Relaxed structures: LiAg2

Films of LiAg2 with (001) faces were cut to different thicknesses. Each has the bulk's composition, and bare surfaces. Indices refer to the conventional cell of the ordered crystal (P2/m). On the hexagonal axes of the simpler crystal in which Li and Ag aren't told apart, (001) is of the type {0001}. The in-plane lattice was held at the bulk's, and all atoms relaxed.

The (001) surface of LiAg2 (P2/m), 6.9 Å film, relaxed in PBEsol (VASP):
6
Lattice="2.8345 0 0 0 4.8472 0 0 0 17.739" pbc="T T F"
Li 1.417 2.654 6.502
Ag 0 0.235 6.566
Ag 1.417 1.023 8.87
Ag 0 3.447 8.87
Ag 0 1.812 11.173
Li 1.417 4.24 11.237

The (001) surface of LiAg2 (P2/m), 13.8 Å film, relaxed in PBEsol (VASP):
12
Lattice="2.8345 0 0 0 4.8472 0 0 0 24.6551" pbc="T T F"
Li 1.417 2.657 6.469
Ag 0 0.246 6.603
Ag 0 3.385 8.831
Ag 1.417 0.987 8.917
Li 1.417 4.203 11.117
Ag 0 1.787 11.268
Ag 0 3.707 13.387
Li 1.417 1.291 13.538
Ag 1.417 4.507 15.738
Ag 0 2.109 15.824
Ag 0 0.401 18.052
Li 1.417 2.837 18.186

The (001) surface of LiAg2 (P2/m), 20.7 Å film, relaxed in PBEsol (VASP):
18
Lattice="2.8345 0 0 0 4.8472 0 0 0 31.5711" pbc="T T F"
Li 1.417 2.641 6.478
Ag 0 0.23 6.614
Ag 0 3.371 8.839
Ag 1.417 0.97 8.928
Li 1.417 4.195 11.136
Ag 0 1.787 11.266
Ag 0 3.67 13.417
Li 1.417 1.247 13.523
Ag 0 2.047 15.786
Ag 1.417 4.471 15.786
Li 1.417 2.847 18.048
Ag 0 0.424 18.154
Ag 0 2.306 20.305
Li 1.417 4.746 20.436
Ag 1.417 3.123 22.643
Ag 0 0.723 22.732
Ag 0 3.864 24.957
Li 1.417 1.453 25.093
